Relaxed structures: MgZnGe2O6

A uniaxial stress strained MgZnGe2O6 along [11-20]. Positive strain is tensile. The atoms and the rest of the lattice relaxed, so that the only stress is the imposed one.

MgZnGe2O6 (R3), -2.4% uniaxial strain along [11-20], relaxed in PBEsol (VASP):
10
Lattice="-0.0073 2.8758 4.6202 -2.4332 -1.4719 4.6451 2.4181 -1.4716 4.6374" pbc="T T T"
Ge 0.002 0.004 2.143
Mg 0.002 -0.04 4.98
O 0.804 -1.659 5.906
O -1.764 0.034 5.918
O 0.928 1.513 5.89
O 1.787 -0.107 8.041
O -0.85 1.627 8.043
O -0.968 -1.618 8.059
Zn -0.034 -0.02 8.798
Ge -0.019 -0.072 11.735

MgZnGe2O6 (R3), -1.2% uniaxial strain along [11-20], relaxed in PBEsol (VASP):
10
Lattice="-0.0034 2.8727 4.6147 -2.459 -1.4531 4.6269 2.452 -1.453 4.6233" pbc="T T T"
Ge 0.001 0.002 2.136
Mg 0.001 -0.02 4.971
O 0.823 -1.631 5.889
O -1.785 0.054 5.895
O 0.949 1.522 5.881
O -0.978 -1.592 8.033
O 1.818 -0.09 8.024
O -0.856 1.633 8.025
Zn -0.017 -0.01 8.767
Ge -0.009 -0.036 11.705

MgZnGe2O6 (R3), +1.2% uniaxial strain along [11-20], relaxed in PBEsol (VASP):
10
Lattice="0.0033 2.8673 4.6049 -2.5118 -1.4187 4.5938 2.5184 -1.4187 4.5974" pbc="T T T"
Ge -0.001 -0.002 2.122
Mg -0.001 0.017 4.956
O 0.859 -1.578 5.859
O -1.833 0.09 5.852
O 0.985 1.537 5.866
O -0.997 -1.541 7.984
O 1.881 -0.058 7.993
O -0.867 1.643 7.991
Zn 0.016 0.008 8.709
Ge 0.008 0.032 11.649

MgZnGe2O6 (R3), +2.4% uniaxial strain along [11-20], relaxed in PBEsol (VASP):
10
Lattice="0.0065 2.8648 4.6006 -2.5386 -1.4034 4.579 2.5513 -1.4032 4.586" pbc="T T T"
Ge -0.003 -0.004 2.116
Mg -0.002 0.033 4.95
O 0.875 -1.554 5.846
O -1.858 0.107 5.833
O 1.001 1.544 5.86
O -1.005 -1.518 7.962
O 1.912 -0.043 7.979
O -0.872 1.647 7.976
Zn 0.032 0.016 8.682
Ge 0.015 0.063 11.624

MgZnGe2O6 (R3), +2.4% uniaxial strain along [11-20], other dimensions held, relaxed in PBEsol (VASP):
10
Lattice="0 2.8698 4.61 -2.545 -1.4349 4.61 2.545 -1.4349 4.61" pbc="T T T"
Ge -0.004 -0.009 2.129
Mg -0.008 0.007 4.976
O 0.864 -1.602 5.881
O -1.866 0.075 5.872
O 0.992 1.533 5.882
O -1.013 -1.564 8.008
O 1.9 -0.074 8.01
O -0.881 1.634 8.004
Zn 0.016 -0.01 8.713
Ge -0.001 0.009 11.675
